Computed properties of YInF6 (Fm-3m)

This crystal was modelled from YGaF6 (Fm-3m) by replacing Ga by In.

Method
The geometry is from HSE06 (our DFT code, 420 eV cutoff) under symmetry constraints. Values from r2SCAN (our DFT code), the machine-learned potential PET-MAD-S 1.6 and revTPSS (VASP) follow a separate relaxation.

Computing times, on virtual CPUs of a shared AMD EPYC server
Method | k-points | One run
HSE06 (our DFT code) | 6×6×6 | 28 s on 4 CPUs
HSE06 (VASP) | 3×3×3 | not given
r2SCAN (our DFT code) | 6×6×6 | 14 s on 1 CPU
revTPSS (VASP) | 6×6×6 | not given
MS-B86bl (VASP) | 6×6×6 | not given
M06 (VASP) | 3×3×3 | not given
HSE06+BSE (VASP) | 4×4×4 | not given
PET-MAD-S 1.6 | n/a | under 1 s on 1 CPU
One run is the wall time to compute the 8-atom cell from scratch, at fixed geometry with those k-points, plus any analysis of its bands, orbitals and charges, which differs between methods. Semilocal runs correct the energies, forces and stresses of HSE06 (VASP) for a coarse k-mesh, and a single run's time leaves them out. The time of a method with +BSE in its name includes its semilocal bands and screening, but not the run whose gap it borrows.

Structure
The crystal is cubic (Fm-3m). Its primitive cell in extended XYZ format, in Å:
8
Lattice="0 4.2455 4.2455 4.2455 0 4.2455 4.2455 4.2455 0" pbc="T T T"
F 2.171 4.246 4.246
F 6.32 4.246 4.246
F 4.246 2.171 4.246
F 4.246 6.32 4.246
F 4.246 4.246 2.171
F 4.246 4.246 6.32
In 4.246 4.246 4.246
Y 0 0 0

Y has 6 F at 2.17 Å; In has 6 F at 2.07 Å.

Properties
Property | Method and value
Band gap (eV) | HSE06 gives 8.28, r2SCAN gives 6.89, revTPSS gives 6.20
Formation energy (eV/atom) | HSE06 gives −3.498, r2SCAN gives −3.596, PET-MAD-S 1.6 gives −3.612
Volume per atom (Å³) | HSE06 gives 19.13, r2SCAN gives 19.11, PET-MAD-S 1.6 gives 19.12, revTPSS gives 19.45
Bulk modulus (GPa) | PET-MAD-S 1.6 gives 87
Harmonic-mean electron mass (m_e) | r2SCAN gives 0.662
Shear modulus (GPa) | PET-MAD-S 1.6 gives 32
Highest TO phonon at Γ (cm⁻¹) | r2SCAN gives 618, PET-MAD-S 1.6 gives 622

In HSE06 the gap is direct; the valence edge is mainly F p. Excitons were added by the Bethe-Salpeter equation (HSE06+BSE, in VASP), on PBEsol bands moved rigidly to the gap of HSE06. In tests, such excitons' binding energies lay up to 35% above those of published calculations. The ions are held still. In a polar crystal their screening weakens the real binding, at times severalfold if it is well under 1 eV. The equation's k-mesh and limited bands can put its refractive index 5% off, or 10% near the absorption edge. HSE06's gap is often 1 to 3 eV too narrow in a wide-gap crystal, and about 1 eV in a thin film, which puts the excitons too low by as much, and an index up to 15% too high. In HSE06+BSE, the lowest direct exciton's binding energy is 2.39 eV, the lowest bright exciton's energy is 6.34 eV and the mean refractive index at 589 nm is 1.48. The binding energy counts from the smallest direct gap, and that exciton is dark or weak.

Stability
At 0 K, PBEsol in our DFT code finds no imaginary vibration at the zone centre, though r2SCAN finds a vibration that is very soft or unstable.